Relaxed structures: PdSeS

Films of PdSeS with (001) faces were cut to different thicknesses. Each has the bulk's composition, and bare surfaces. Indices refer to the conventional cell of the ordered crystal (P21/c). The in-plane lattice was held at the bulk's, and all atoms relaxed.

PdSeS (P21/c), relaxed in PBEsol (GPAW):
{"group": "P2_1/c", "cell": {"a": 5.702, "b": 7.358, "c": 5.632, "beta": 90.56}, "sites": [["Pd", "2a", 0, 0, 0], ["Pd", "2d", 0.5, 0, 0.5], ["S", "4e", 0.3867, 0.5762, 0.6096], ["Se", "4e", 0.1134, 0.108, 0.6077]]}

The (001) surface of PdSeS (P21/c), 5.7 Å film, relaxed in PBEsol (GPAW):
12
Lattice="5.7027 0 0 0 7.3573 0 0 0 17.0725" pbc="T T F"
Se 0.664 0.552 6.197
S 2.168 4.53 6.855
Pd 2.65 6.874 7.004
Se 5.03 6.389 7.419
Pd 0.027 4.084 7.676
S 3.513 3.322 7.788
S 2.264 7.001 9.284
Pd 0.047 0.405 9.397
Se 0.747 2.71 9.654
Pd 3.126 3.195 10.068
S 3.609 0.851 10.217
Se 5.113 4.23 10.875

The (001) surface of PdSeS (P21/c), 8.5 Å film, relaxed in PBEsol (GPAW):
18
Lattice="5.7027 0 0 0 7.3573 0 0 0 19.9118" pbc="T T F"
Se 1.266 1.602 6.806
S 2.478 4.942 6.797
Pd 2.824 7.162 7.281
Se 5.24 6.985 7.482
Pd 0.318 4.675 7.696
S 3.883 3.775 7.848
Se 0.895 2.607 8.962
S 2.264 6.695 9.506
Pd 0.049 0 9.956
Pd 2.901 3.679 9.956
S 3.538 0.662 10.405
Se 4.906 4.751 10.95
S 1.918 3.583 12.064
Pd 5.483 2.682 12.216
Se 0.561 0.372 12.429
Pd 2.978 0.195 12.631
S 3.323 2.415 13.114
Se 4.536 5.755 13.106

The (001) surface of PdSeS (P21/c), 11.4 Å film, relaxed in PBEsol (GPAW):
24
Lattice="5.7027 0 0 0 7.3573 0 0 0 22.7511" pbc="T T F"
Se 0.851 1.156 6.486
S 2.255 4.754 6.742
Pd 2.439 6.936 7.349
Se 4.999 6.841 7.365
Pd 0.094 4.471 7.57
S 3.633 3.572 7.739
Se 0.734 2.676 9.19
S 2.251 6.248 9.539
Pd 0.023 6.967 9.858
Pd 2.899 3.588 9.955
S 3.542 0.169 10.535
Se 5.185 4.123 10.675
Se 0.642 0.444 12.076
S 2.284 3.848 12.217
Pd 2.927 7.266 12.796
Pd 0.101 3.289 12.893
S 3.575 2.57 13.212
Se 5.092 6.355 13.562
S 2.193 7.251 15.012
Pd 0.03 0.792 15.181
Se 0.827 3.162 15.386
Pd 3.388 3.257 15.402
S 3.571 1.075 16.009
Se 4.975 4.834 16.266
